Crystal record: ScRhAu2 (P4/mmm)

The starting structure is a calculated one from the Open Quantum Materials Database.

How was it computed?
We optimised the atoms and lattice with plane-wave r2SCAN in our DFT code, keeping the symmetry. For comparison we relaxed it with PBEsol (our DFT code).

Computing times, on virtual CPUs of a shared AMD EPYC server
Method | k-points | One run
r2SCAN (our DFT code) | 9×9×9 | 27 s on 1 CPU
PBEsol (our DFT code) | 9×9×9 | 20 s on 1 CPU
TPSS (Quantum ESPRESSO) | 9×9×9 | not given
TM (VASP) | 9×9×9 | not given
HSE06 (our DFT code) | 7×7×7 | 49 s on 2 CPUs
PBEsol+DMFT (w2dynamics) | 14×14×12 | not given
One run is the wall time to compute the 4-atom cell from scratch, at fixed geometry with those k-points, plus any analysis of its bands, orbitals and charges, which differs between methods. DMFT's k-points and times are for primitive cells, which can have fewer atoms, and one run covers its bands and all the iterations of its loop.

The plasma energy is the unscreened one, from the bands' slopes on the Fermi surface, which was sampled on a fine grid of its own, and not on the k-mesh. It is not the plasmon's energy, which is shifted by transitions between bands. Among metals that have been measured, Drude fits to optical data mostly come within 10% of such values for simple and noble metals. They are up to about 40% lower for transition metals and their compounds, and lower still for strongly correlated ones. The mean over directions is a root mean square. Spin-orbit coupling can matter with Au: in tests on metals with 5d elements, it lowered the plasma energy by 5% typically and 17% at most. The resistivity is only the part that phonons cause in a perfect, ordered crystal, by the Boltzmann equation with harmonic phonons and no thermal expansion. In tests, half of 74 compounds measured 1.1 to 2 times r2SCAN's value, or 1.2 to 2.1 times PBEsol's, in part from their defects. A quarter measured more, carbides often several times as much, and a few about a third less than was computed. Spin-orbit coupling is left out, and can matter with Au: in tests with Ta, W, Re, Ir and Pt, leaving it out put the resistivity 4 to 36% low. The mean over directions is the inverse of the mean conductivity, and is near a polycrystal's value.

What does the calculation predict?
Property | Method and value
Formation energy (eV/atom) | r2SCAN gives −0.736, PBEsol gives −0.715
Volume per atom (Å³) | r2SCAN gives 16.54, PBEsol gives 16.16
Resistivity from phonons at 300 K (mean over directions), in μΩ cm | r2SCAN gives 16.0, PBEsol gives 17.3
Drude plasma energy (mean over directions), in eV | r2SCAN gives 3.02, PBEsol gives 2.78

It has no band gap in r2SCAN. It has none in HSE06 either. Dynamical mean-field theory (PBEsol+DMFT in w2dynamics; U = 4.5 eV and J = 0.67 eV on Rh d) describes the paramagnet at 600 K. Such results depend on U and J. The paramagnet is a Fermi liquid. It has a mass enhancement of 1.0 and no large unscreened d moment.

What is known of its stability?
At 0 K, r2SCAN finds no imaginary vibration in a supercell of 108 atoms.

Where are the atoms?
The crystal is tetragonal, P4/mmm (No. 123), with a = 3.958 Å, c = 4.222 Å. Its sites are Sc 1a (0, 0, 0); Rh 1c (1/2, 1/2, 0); Au 2e (0, 1/2, 1/2).